Relaxed structures: TiTa2NbC4

In TiTa2NbC4, one Ta atom in 8 (site 1 of 2) was replaced by Sc, Zr or Mo. All runs used one cell of 32 atoms, in which the atoms and the lattice relaxed.

TiTa2NbC4 (P4mm), relaxed in optPBE-vdW (VASP):
{"group": "P4mm", "cell": {"a": 3.161, "c": 8.909}, "sites": [["C", "1a", 0, 0, 0.2471], ["C", "1a", 0, 0, 0.7522], ["C", "1b", 0.5, 0.5, 0.5014], ["C", "1b", 0.5, 0.5, 0.9991], ["Nb", "1b", 0.5, 0.5, 0.2431], ["Ta", "1a", 0, 0, 0.4971], ["Ta", "1b", 0.5, 0.5, 0.7579], ["Ti", "1a", 0, 0, 0.0021]]}

TiTa2NbC4 (P4mm), relaxed in HSE06 (our DFT code):
{"group": "P4mm", "cell": {"a": 3.13, "c": 8.815}, "sites": [["C", "1a", 0, 0, 0.2465], ["C", "1a", 0, 0, 0.7526], ["C", "1b", 0.5, 0.5, 0.5014], ["C", "1b", 0.5, 0.5, 0.9991], ["Nb", "1b", 0.5, 0.5, 0.2435], ["Ta", "1a", 0, 0, 0.4971], ["Ta", "1b", 0.5, 0.5, 0.7575], ["Ti", "1a", 0, 0, 0.0023]]}

Sc substituting for Ta (site 1 of 2) in TiTa2NbC4 (P4mm), 1 in 8, relaxed in r2SCAN (our DFT code):
{"group": "I4mm", "cell": {"a": 6.292, "c": 17.767}, "sites": [["C", "2a", 0, 0, 0.2478], ["C", "2a", 0, 0, 0.5011], ["C", "2a", 0, 0, 0.751], ["C", "2a", 0, 0, 0.9987], ["C", "4b", 0, 0.5, 0.2505], ["C", "4b", 0, 0.5, 0.4995], ["C", "8c", 0.2465, 0.2465, 0.8746], ["C", "8c", 0.25, 0.25, 0.1261], ["Nb", "2a", 0, 0, 0.1273], ["Nb", "2a", 0, 0, 0.629], ["Nb", "4b", 0, 0.5, 0.1292], ["Sc", "2a", 0, 0, 0.3724], ["Ta", "2a", 0, 0, 0.8705], ["Ta", "4b", 0, 0.5, 0.3709], ["Ta", "8c", 0.2494, 0.2494, 0.5005], ["Ti", "8c", 0.249, 0.249, 0.2492]]}

Sc substituting for Ta (site 1 of 2) in TiTa2NbC4 (P4mm), 1 in 8, relaxed in PBEsol (our DFT code):
{"group": "I4mm", "cell": {"a": 6.252, "c": 17.648}, "sites": [["C", "2a", 0, 0, 0.2481], ["C", "2a", 0, 0, 0.501], ["C", "2a", 0, 0, 0.7508], ["C", "2a", 0, 0, 0.9988], ["C", "4b", 0, 0.5, 0.2503], ["C", "4b", 0, 0.5, 0.4997], ["C", "8c", 0.2471, 0.2471, 0.8743], ["C", "8c", 0.25, 0.25, 0.6264], ["Nb", "2a", 0, 0, 0.127], ["Nb", "2a", 0, 0, 0.6287], ["Nb", "4b", 0, 0.5, 0.1287], ["Sc", "2a", 0, 0, 0.3726], ["Ta", "2a", 0, 0, 0.871], ["Ta", "4b", 0, 0.5, 0.3715], ["Ta", "8c", 0.2495, 0.2495, 0.5004], ["Ti", "8c", 0.2491, 0.2491, 0.2493]]}

Sc substituting for Ta (site 1 of 2) in TiTa2NbC4 (P4mm), 1 in 8, relaxed in optPBE-vdW (VASP):
{"group": "I4mm", "cell": {"a": 6.326, "c": 17.863}, "sites": [["C", "2a", 0, 0, 0.2479], ["C", "2a", 0, 0, 0.5011], ["C", "2a", 0, 0, 0.7508], ["C", "2a", 0, 0, 0.9989], ["C", "4b", 0, 0.5, 0.2503], ["C", "4b", 0, 0.5, 0.4997], ["C", "8c", 0.2469, 0.2469, 0.8744], ["C", "8c", 0.25, 0.25, 0.1263], ["Nb", "2a", 0, 0, 0.1273], ["Nb", "2a", 0, 0, 0.629], ["Nb", "4b", 0, 0.5, 0.1292], ["Sc", "2a", 0, 0, 0.3724], ["Ta", "2a", 0, 0, 0.8705], ["Ta", "4b", 0, 0.5, 0.371], ["Ta", "8c", 0.2494, 0.2494, 0.5007], ["Ti", "8c", 0.249, 0.249, 0.2491]]}

Sc substituting for Ta (site 1 of 2) in TiTa2NbC4 (P4mm), 1 in 8, relaxed in HSE06 (our DFT code):
{"group": "I4mm", "cell": {"a": 6.265, "c": 17.68}, "sites": [["C", "2a", 0, 0, 0.2478], ["C", "2a", 0, 0, 0.5012], ["C", "2a", 0, 0, 0.7508], ["C", "2a", 0, 0, 0.9989], ["C", "4b", 0, 0.5, 0.2502], ["C", "4b", 0, 0.5, 0.4998], ["C", "8c", 0.2468, 0.2468, 0.8742], ["C", "8c", 0.25, 0.25, 0.1266], ["Nb", "2a", 0, 0, 0.127], ["Nb", "2a", 0, 0, 0.6287], ["Nb", "4b", 0, 0.5, 0.129], ["Sc", "2a", 0, 0, 0.3725], ["Ta", "2a", 0, 0, 0.8707], ["Ta", "4b", 0, 0.5, 0.3711], ["Ta", "8c", 0.2494, 0.2494, 0.5008], ["Ti", "8c", 0.249, 0.249, 0.249]]}

Zr substituting for Ta (site 1 of 2) in TiTa2NbC4 (P4mm), 1 in 8, relaxed in r2SCAN (our DFT code):
{"group": "I4mm", "cell": {"a": 6.305, "c": 17.794}, "sites": [["C", "2a", 0, 0, 0.2474], ["C", "2a", 0, 0, 0.5018], ["C", "2a", 0, 0, 0.7508], ["C", "2a", 0, 0, 0.9988], ["C", "4b", 0, 0.5, 0.2505], ["C", "4b", 0, 0.5, 0.4996], ["C", "8c", 0.2455, 0.2455, 0.8744], ["C", "8c", 0.25, 0.25, 0.1262], ["Nb", "2a", 0, 0, 0.1276], ["Nb", "2a", 0, 0, 0.6286], ["Nb", "4b", 0, 0.5, 0.1288], ["Ta", "2a", 0, 0, 0.8707], ["Ta", "4b", 0, 0.5, 0.3708], ["Ta", "8c", 0.2495, 0.2495, 0.0016], ["Ti", "8c", 0.2497, 0.2497, 0.7485], ["Zr", "2a", 0, 0, 0.3721]]}

Zr substituting for Ta (site 1 of 2) in TiTa2NbC4 (P4mm), 1 in 8, relaxed in PBEsol (our DFT code):
{"group": "I4mm", "cell": {"a": 6.265, "c": 17.673}, "sites": [["C", "2a", 0, 0, 0.2474], ["C", "2a", 0, 0, 0.5018], ["C", "2a", 0, 0, 0.7506], ["C", "2a", 0, 0, 0.999], ["C", "4b", 0, 0.5, 0.2502], ["C", "4b", 0, 0.5, 0.4997], ["C", "8c", 0.2459, 0.2459, 0.8741], ["C", "8c", 0.25, 0.25, 0.6265], ["Nb", "2a", 0, 0, 0.1271], ["Nb", "2a", 0, 0, 0.6285], ["Nb", "4b", 0, 0.5, 0.1283], ["Ta", "2a", 0, 0, 0.8713], ["Ta", "4b", 0, 0.5, 0.3714], ["Ta", "8c", 0.2495, 0.2495, 0.0013], ["Ti", "8c", 0.2497, 0.2497, 0.7488], ["Zr", "2a", 0, 0, 0.3723]]}

Zr substituting for Ta (site 1 of 2) in TiTa2NbC4 (P4mm), 1 in 8, relaxed in optPBE-vdW (VASP):
{"group": "I4mm", "cell": {"a": 6.339, "c": 17.888}, "sites": [["C", "2a", 0, 0, 0.2474], ["C", "2a", 0, 0, 0.5018], ["C", "2a", 0, 0, 0.7507], ["C", "2a", 0, 0, 0.999], ["C", "4b", 0, 0.5, 0.2503], ["C", "4b", 0, 0.5, 0.4997], ["C", "8c", 0.2458, 0.2458, 0.8742], ["C", "8c", 0.25, 0.25, 0.1264], ["Nb", "2a", 0, 0, 0.1276], ["Nb", "2a", 0, 0, 0.6287], ["Nb", "4b", 0, 0.5, 0.1288], ["Ta", "2a", 0, 0, 0.8707], ["Ta", "4b", 0, 0.5, 0.3707], ["Ta", "8c", 0.2495, 0.2495, 0.0017], ["Ti", "8c", 0.2497, 0.2497, 0.7484], ["Zr", "2a", 0, 0, 0.3721]]}

Zr substituting for Ta (site 1 of 2) in TiTa2NbC4 (P4mm), 1 in 8, relaxed in HSE06 (our DFT code):
{"group": "I4mm", "cell": {"a": 6.277, "c": 17.706}, "sites": [["C", "2a", 0, 0, 0.2473], ["C", "2a", 0, 0, 0.5018], ["C", "2a", 0, 0, 0.7506], ["C", "2a", 0, 0, 0.9989], ["C", "4b", 0, 0.5, 0.2502], ["C", "4b", 0, 0.5, 0.4998], ["C", "8c", 0.2458, 0.2458, 0.874], ["C", "8c", 0.2499, 0.2499, 0.1267], ["Nb", "2a", 0, 0, 0.1272], ["Nb", "2a", 0, 0, 0.6283], ["Nb", "4b", 0, 0.5, 0.1286], ["Ta", "2a", 0, 0, 0.871], ["Ta", "4b", 0, 0.5, 0.3709], ["Ta", "8c", 0.2496, 0.2496, 0.0018], ["Ti", "8c", 0.2497, 0.2497, 0.7484], ["Zr", "2a", 0, 0, 0.3722]]}

Mo substituting for Ta (site 1 of 2) in TiTa2NbC4 (P4mm), 1 in 8, relaxed in r2SCAN (our DFT code):
{"group": "I4mm", "cell": {"a": 6.277, "c": 17.684}, "sites": [["C", "2a", 0, 0, 0], ["C", "2a", 0, 0, 0.251], ["C", "2a", 0, 0, 0.4999], ["C", "2a", 0, 0, 0.75], ["C", "4b", 0, 0.5, 0.2509], ["C", "4b", 0, 0.5, 0.4988], ["C", "8c", 0.2481, 0.2481, 0.8737], ["C", "8c", 0.2497, 0.2497, 0.1262], ["Mo", "2a", 0, 0, 0.3712], ["Nb", "2a", 0, 0, 0.1302], ["Nb", "2a", 0, 0, 0.6283], ["Nb", "4b", 0, 0.5, 0.1283], ["Ta", "2a", 0, 0, 0.8705], ["Ta", "4b", 0, 0.5, 0.3712], ["Ta", "8c", 0.2474, 0.2474, 0.5002], ["Ti", "8c", 0.2484, 0.2484, 0.2501]]}

Mo substituting for Ta (site 1 of 2) in TiTa2NbC4 (P4mm), 1 in 8, relaxed in PBEsol (our DFT code):
{"group": "I4mm", "cell": {"a": 6.237, "c": 17.573}, "sites": [["C", "2a", 0, 0, 0.0001], ["C", "2a", 0, 0, 0.2513], ["C", "2a", 0, 0, 0.4996], ["C", "2a", 0, 0, 0.7499], ["C", "4b", 0, 0.5, 0.2507], ["C", "4b", 0, 0.5, 0.499], ["C", "8c", 0.249, 0.249, 0.8735], ["C", "8c", 0.2498, 0.2498, 0.1264], ["Mo", "2a", 0, 0, 0.3717], ["Nb", "2a", 0, 0, 0.1296], ["Nb", "2a", 0, 0, 0.6277], ["Nb", "4b", 0, 0.5, 0.1279], ["Ta", "2a", 0, 0, 0.871], ["Ta", "4b", 0, 0.5, 0.3716], ["Ta", "8c", 0.2479, 0.2479, 0.5002], ["Ti", "8c", 0.2486, 0.2486, 0.2501]]}

Mo substituting for Ta (site 1 of 2) in TiTa2NbC4 (P4mm), 1 in 8, relaxed in optPBE-vdW (VASP):
{"group": "I4mm", "cell": {"a": 6.312, "c": 17.784}, "sites": [["C", "2a", 0, 0, 0.0002], ["C", "2a", 0, 0, 0.251], ["C", "2a", 0, 0, 0.4998], ["C", "2a", 0, 0, 0.7499], ["C", "4b", 0, 0.5, 0.2507], ["C", "4b", 0, 0.5, 0.499], ["C", "8c", 0.2485, 0.2485, 0.8736], ["C", "8c", 0.2497, 0.2497, 0.1263], ["Mo", "2a", 0, 0, 0.3711], ["Nb", "2a", 0, 0, 0.13], ["Nb", "2a", 0, 0, 0.6284], ["Nb", "4b", 0, 0.5, 0.1283], ["Ta", "2a", 0, 0, 0.8705], ["Ta", "4b", 0, 0.5, 0.3712], ["Ta", "8c", 0.2476, 0.2476, 0.5004], ["Ti", "8c", 0.2485, 0.2485, 0.2499]]}

Mo substituting for Ta (site 1 of 2) in TiTa2NbC4 (P4mm), 1 in 8, relaxed in HSE06 (our DFT code):
{"group": "I4mm", "cell": {"a": 6.248, "c": 17.59}, "sites": [["C", "2a", 0, 0, 0.0004], ["C", "2a", 0, 0, 0.251], ["C", "2a", 0, 0, 0.5002], ["C", "2a", 0, 0, 0.7497], ["C", "4b", 0, 0.5, 0.2507], ["C", "4b", 0, 0.5, 0.4989], ["C", "8c", 0.2482, 0.2482, 0.8733], ["C", "8c", 0.2497, 0.2497, 0.1266], ["Mo", "2a", 0, 0, 0.3718], ["Nb", "2a", 0, 0, 0.1303], ["Nb", "2a", 0, 0, 0.6278], ["Nb", "4b", 0, 0.5, 0.128], ["Ta", "2a", 0, 0, 0.8706], ["Ta", "4b", 0, 0.5, 0.3714], ["Ta", "8c", 0.2473, 0.2473, 0.5002], ["Ti", "8c", 0.2482, 0.2482, 0.2501]]}
